Relaxed structures: NiFe

A uniaxial stress strained NiFe along [001]. Positive strain is tensile. The atoms and the rest of the lattice relaxed, so that the only stress is the imposed one.

NiFe (P4/mmm), -0.75% uniaxial strain along [001], spin-polarized, relaxed in PBE (Quantum ESPRESSO):
{"group": "P4/mmm", "cell": {"a": 2.521, "c": 3.548}, "sites": [["Fe", "1d", 0.5, 0.5, 0.5], ["Ni", "1a", 0, 0, 0]]}

NiFe (P4/mmm), +0.75% uniaxial strain along [001], spin-polarized, relaxed in PBE (Quantum ESPRESSO):
{"group": "P4/mmm", "cell": {"a": 2.509, "c": 3.602}, "sites": [["Fe", "1d", 0.5, 0.5, 0.5], ["Ni", "1a", 0, 0, 0]]}

NiFe (P4/mmm), +1.5% uniaxial strain along [001], spin-polarized, relaxed in PBE (Quantum ESPRESSO):
{"group": "P4/mmm", "cell": {"a": 2.504, "c": 3.629}, "sites": [["Fe", "1d", 0.5, 0.5, 0.5], ["Ni", "1a", 0, 0, 0]]}

NiFe (P4/mmm), +1.5% uniaxial strain along [001], other dimensions held, spin-polarized, relaxed in PBE (Quantum ESPRESSO):
{"group": "P4/mmm", "cell": {"a": 2.515, "c": 3.629}, "sites": [["Fe", "1d", 0.5, 0.5, 0.5], ["Ni", "1a", 0, 0, 0]]}
